Relaxed structures: NiSi2

Films of NiSi2 with (111) faces were cut to different thicknesses. Each has the bulk's composition, and bare surfaces. The in-plane lattice was held at the bulk's, and all atoms relaxed.

The (111) surface of NiSi2 (Fm-3m), 6.2 Å film, relaxed in LDA (VASP):
6
Lattice="3.7917 0 0 -1.8958 3.2837 0 0 0 17.6438" pbc="T T F"
Si 0 0 6.636
Ni 0 2.189 7.319
Si 1.896 1.095 8.008
Si 0 2.189 9.636
Ni 1.896 1.095 10.325
Si 0 0 11.008

The (111) surface of NiSi2 (Fm-3m), 9.3 Å film, relaxed in LDA (VASP):
9
Lattice="3.7917 0 0 -1.8958 3.2837 0 0 0 20.7397" pbc="T T F"
Si 0 0 6.63
Ni 0 2.189 7.317
Si 1.896 1.095 8.024
Si 0 2.189 9.597
Ni 1.896 1.095 10.37
Si 0 0 11.142
Si 1.896 1.095 12.716
Ni 0 0 13.423
Si 0 2.189 14.109

The (111) surface of NiSi2 (Fm-3m), 12.4 Å film, relaxed in LDA (VASP):
12
Lattice="3.7917 0 0 -1.8958 3.2837 0 0 0 23.8356" pbc="T T F"
Si 0 0 6.603
Ni 0 2.189 7.304
Si 1.896 1.095 8.019
Si 0 2.189 9.587
Ni 1.896 1.095 10.361
Si 0 0 11.153
Si 1.896 1.095 12.683
Ni 0 0 13.474
Si 0 2.189 14.249
Si 0 0 15.816
Ni 0 2.189 16.532
Si 1.896 1.095 17.233

The (111) surface of NiSi2 (Fm-3m), 15.5 Å film, relaxed in LDA (VASP):
15
Lattice="3.7917 0 0 -1.8958 3.2837 0 0 0 26.9315" pbc="T T F"
Si 0 0 6.601
Ni 0 2.189 7.303
Si 1.896 1.095 8.009
Si 0 2.189 9.583
Ni 1.896 1.095 10.356
Si 0 0 11.148
Si 1.896 1.095 12.678
Ni 0 0 13.466
Si 0 2.189 14.254
Si 0 0 15.783
Ni 0 2.189 16.575
Si 1.896 1.095 17.348
Si 0 2.189 18.922
Ni 1.896 1.095 19.628
Si 0 0 20.33
